Computed properties of Co5AuSn2 (Amm2)

This crystal was derived from Cu5AuSn2 (Amm2; itself made from Cu3Sn by substitution) by replacing Cu by Pd, then replacing Pd by Co.

Structure relaxed by PBEsol in the program VASP. Also run on that structure: revTPSS (VASP). Relaxed separately: the machine-learned potential PET-OMat-S.

Computing times, on virtual CPUs of a shared server
Method | k-points | One run
PBEsol (VASP) | 9×8×8 | 3.5 min on 8 CPUs
revTPSS (VASP) | 9×8×8 | 16 min on 12 CPUs
PET-OMat-S | n/a | under 1 s on 1 CPU
One run is the wall time to compute the 8-atom cell from scratch, at fixed geometry with those k-points, plus any analysis of its bands, orbitals and charges, which differs between methods.

The density of states is a broadened average over interpolated bands, and can be 20% or more from the value at the Fermi level itself. The spins were started parallel, and another order may lie lower.

Orthorhombic, Amm2 (No. 38), with a = 4.245 Å, b = 5.559 Å, c = 9.035 Å
Co 4d (0, 0.252, 0.410), 2b (1/2, 0, 0.859), 4e (1/2, 0.256, 0.084)
Sn 2b (1/2, 0, 0.342), 2a (0, 0, 0.666)
Au 2a (0, 0, 0.146)

Property | Method and value
Formation energy (eV/atom) | PBEsol gives 0.109, PET-OMat-S gives 0.141
Spin moment per atom (μB) | PBEsol gives 0.58, revTPSS gives 0.72
Volume per atom (Å³) | PBEsol gives 13.33, PET-OMat-S gives 14.00
Bulk modulus (GPa) | PET-OMat-S gives 139
Density of states at E_F (states/eV per atom) | PBEsol gives 1.35, revTPSS gives 0.99

It has no band gap in PBEsol, and the states at the Fermi level are mainly Co d.

At 0 K, PET-OMat-S finds no imaginary vibration in a supercell of 64 atoms. In PBEsol it is unstable against its elements.